Relaxed structures: Li3V3S5Se

Biaxial strain was applied to Li3V3S5Se in the (001) plane. Positive strain is tensile. Indices refer to the conventional cell of the ordered crystal (Cm). The atoms and the rest of the lattice relaxed, so that the only stress is the imposed one.

Li3V3S5Se (Cm), -1.5% biaxial strain in the (001) plane, relaxed in PBEsol (GPAW):
{"group": "Cm", "cell": {"a": 16.876, "b": 3.248, "c": 6.361, "beta": 90.06}, "sites": [["Li", "2a", 0.0037, 0, 0.4967], ["Li", "2a", 0.1622, 0.5, 0.4741], ["Li", "2a", 0.3333, 0, 0.5057], ["S", "2a", 0.1108, 0, 0.1978], ["S", "2a", 0.2246, 0, 0.7612], ["S", "2a", 0.2822, 0.5, 0.2452], ["S", "2a", 0.385, 0.5, 0.7651], ["S", "2a", 0.4419, 0, 0.2483], ["Se", "2a", 0.0564, 0.5, 0.7902], ["V", "2a", 0.1873, 0.5, 0.0012], ["V", "2a", 0.3335, 0, 0.0046], ["V", "2a", 0.4791, 0.5, 0.0098]]}

Li3V3S5Se (Cm), -0.75% biaxial strain in the (001) plane, relaxed in PBEsol (GPAW):
{"group": "Cm", "cell": {"a": 17.005, "b": 3.272, "c": 6.322, "beta": 90.05}, "sites": [["Li", "2a", 0.1667, 0.5, 0.4944], ["Li", "2a", 0.3378, 0, 0.5252], ["Li", "2a", 0.4962, 0.5, 0.5036], ["S", "2a", 0.0583, 0.5, 0.7517], ["S", "2a", 0.115, 0, 0.2347], ["S", "2a", 0.2178, 0, 0.7551], ["S", "2a", 0.2753, 0.5, 0.2389], ["S", "2a", 0.3891, 0.5, 0.8019], ["Se", "2a", 0.4437, 0, 0.2099], ["V", "2a", 0.0207, 0, 0.9903], ["V", "2a", 0.1665, 0.5, 0.9955], ["V", "2a", 0.3129, 0, 0.9988]]}

Li3V3S5Se (Cm), +0.75% biaxial strain in the (001) plane, relaxed in PBEsol (GPAW):
{"group": "Cm", "cell": {"a": 17.261, "b": 3.322, "c": 6.241, "beta": 90.04}, "sites": [["Li", "2a", 0.004, 0, 0.496], ["Li", "2a", 0.1623, 0.5, 0.4766], ["Li", "2a", 0.3333, 0, 0.5053], ["S", "2a", 0.1112, 0, 0.1988], ["S", "2a", 0.225, 0, 0.7611], ["S", "2a", 0.282, 0.5, 0.2441], ["S", "2a", 0.3851, 0.5, 0.7656], ["S", "2a", 0.4414, 0, 0.248], ["Se", "2a", 0.0561, 0.5, 0.7896], ["V", "2a", 0.1864, 0.5, 0.0013], ["V", "2a", 0.3334, 0, 0.0042], ["V", "2a", 0.4799, 0.5, 0.0093]]}

Li3V3S5Se (Cm), +1.5% biaxial strain in the (001) plane, relaxed in PBEsol (GPAW):
{"group": "Cm", "cell": {"a": 17.39, "b": 3.347, "c": 6.202, "beta": 90.04}, "sites": [["Li", "2a", 0.0041, 0, 0.4958], ["Li", "2a", 0.1624, 0.5, 0.4775], ["Li", "2a", 0.3333, 0, 0.5052], ["S", "2a", 0.1113, 0, 0.1993], ["S", "2a", 0.2251, 0, 0.7612], ["S", "2a", 0.2819, 0.5, 0.2437], ["S", "2a", 0.3851, 0.5, 0.7658], ["S", "2a", 0.4413, 0, 0.2478], ["Se", "2a", 0.056, 0.5, 0.7892], ["V", "2a", 0.186, 0.5, 0.0013], ["V", "2a", 0.3334, 0, 0.0041], ["V", "2a", 0.4801, 0.5, 0.0091]]}

Li3V3S5Se (Cm), +1.5% biaxial strain in the (001) plane, other dimensions held, relaxed in PBEsol (GPAW):
{"group": "Cm", "cell": {"a": 17.39, "b": 3.347, "c": 6.281, "beta": 90.05}, "sites": [["Li", "2a", 0.0038, 0, 0.4958], ["Li", "2a", 0.1624, 0.5, 0.4758], ["Li", "2a", 0.3333, 0, 0.5055], ["S", "2a", 0.1114, 0, 0.1976], ["S", "2a", 0.2252, 0, 0.7637], ["S", "2a", 0.282, 0.5, 0.242], ["S", "2a", 0.385, 0.5, 0.768], ["S", "2a", 0.4413, 0, 0.2458], ["Se", "2a", 0.056, 0.5, 0.7908], ["V", "2a", 0.1862, 0.5, 0.0015], ["V", "2a", 0.3335, 0, 0.0044], ["V", "2a", 0.48, 0.5, 0.0091]]}
